Relaxed structures: KBe2BO3F2

In KBe2BO3F2, every K atom was replaced by Li, Rb or Cs. Each began in the structure of KBe2BO3F2, and the atoms and the lattice relaxed within its symmetry.

KBe2BO3F2 (R32), relaxed in r2SCAN+D3(BJ) (GPAW):
{"group": "R32", "cell": {"a": 4.438, "c": 17.495}, "sites": [["B", "3b", 0, 0, 0.5], ["Be", "6c", 0, 0, 0.1997], ["F", "6c", 0, 0, 0.2867], ["K", "3a", 0, 0, 0], ["O", "9e", 0, 0.6916, 0.5]]}

LiBe2BO3F2 (R32), unstable to distortion according to a learned potential, relaxed in r2SCAN+D3(BJ) (GPAW):
{"group": "R32", "cell": {"a": 4.403, "c": 14.173}, "sites": [["B", "3b", 0, 0, 0.5], ["Be", "6c", 0, 0, 0.2093], ["F", "6c", 0, 0, 0.3162], ["Li", "3a", 0, 0, 0], ["O", "9e", 0, 0.6887, 0.5]]}

RbBe2BO3F2 (R32), relaxed in r2SCAN+D3(BJ) (GPAW):
{"group": "R32", "cell": {"a": 4.452, "c": 19.037}, "sites": [["B", "3b", 0, 0, 0.5], ["Be", "6c", 0, 0, 0.1963], ["F", "6c", 0, 0, 0.2768], ["O", "9e", 0, 0.6923, 0.5], ["Rb", "3a", 0, 0, 0]]}

CsBe2BO3F2 (R32), relaxed in r2SCAN+D3(BJ) (GPAW):
{"group": "R32", "cell": {"a": 4.467, "c": 20.897}, "sites": [["B", "3b", 0, 0, 0.5], ["Be", "6c", 0, 0, 0.1931], ["Cs", "3a", 0, 0, 0], ["F", "6c", 0, 0, 0.2667], ["O", "9e", 0, 0.693, 0.5]]}

RbBe2BO3F2 (R32), held on the lattice of KBe2BO3F2, relaxed in r2SCAN+D3(BJ) (GPAW):
{"group": "R32", "cell": {"a": 4.438, "c": 17.498}, "sites": [["B", "3b", 0, 0, 0.5], ["Be", "6c", 0, 0, 0.1988], ["F", "6c", 0, 0, 0.2853], ["O", "9e", 0, 0.6919, 0.5], ["Rb", "3a", 0, 0, 0]]}
